Relaxed structures: YZn

In YZn, every Y atom was replaced by Sc, La, Er or Lu. Each began in the structure of YZn, and the atoms and the lattice relaxed within its symmetry.

ErZn (Pm-3m), held on the lattice of YZn, spin-polarized, relaxed in PBEsol (VASP):
{"group": "Pm-3m", "cell": {"a": 3.521}, "sites": [["Er", "1a", 0, 0, 0], ["Zn", "1b", 0.5, 0.5, 0.5]]}

ErZn (Pm-3m), held on the lattice of YZn, spin-polarized, relaxed in r2SCAN (VASP):
{"group": "Pm-3m", "cell": {"a": 3.567}, "sites": [["Er", "1a", 0, 0, 0], ["Zn", "1b", 0.5, 0.5, 0.5]]}
